Computed properties of GaTaSe4 (P2/m)

The starting structure is that of VS2 (P-3m1), with V replaced by equal parts of Ga and Ta and S replaced by Se in one ordered arrangement.

How was it computed?
The geometry is from PBE+D3(BJ) (VASP, 450 eV cutoff) under symmetry constraints. Single-point runs followed with r2SCAN (VASP).

Computing times, on virtual CPUs of a shared server
Method | k-points | One run
PBE+D3(BJ) (VASP) | 6×10×6 | 3.8 min on 1 CPU
r2SCAN (VASP) | 6×10×6 | 6.9 min on 2 CPUs
One run is the wall time to compute the 6-atom cell from scratch, at fixed geometry with those k-points, plus any analysis of its bands, orbitals and charges, which differs between methods.

A machine-learned potential finds that this structure, once disturbed, distorts and gains at least 7 meV per atom. The density of states is a broadened average over interpolated bands, and can be 20% or more from the value at the Fermi level itself. The k-mesh alone can make changes of about 3% in the density of states, so its trend here is hardly resolved.

Where are the atoms?
data_GaTaSe4
_symmetry_space_group_name_H-M 'P2/m'
_symmetry_Int_Tables_number 10
_cell_length_a 5.857
_cell_length_b 3.531
_cell_length_c 6.506
_cell_angle_alpha 90
_cell_angle_beta 91.67
_cell_angle_gamma 90
loop_
_atom_site_label
_atom_site_fract_x
_atom_site_fract_y
_atom_site_fract_z
Ga1 0 0.5 0.5
Se1 0.2715 0.5 0.161
Se2 0.2487 0 0.6748
Ta1 0 0 0

What does the calculation predict?
Property | Method and value
Formation energy (eV/atom) | PBE+D3(BJ) gives −0.536
Volume per atom (Å³) | PBE+D3(BJ) gives 22.42
Density of states at E_F (states/eV per atom) | PBE+D3(BJ) gives 0.30, r2SCAN gives 0.23

It has no band gap in PBE+D3(BJ), and the states at the Fermi level are mainly Se p and Ta d.

What is known of its stability?
At 0 K, local-orbital rev-vdW-DF2 in the program CP2K finds it unstable, with imaginary vibration at the zone centre (down to 163i cm⁻¹).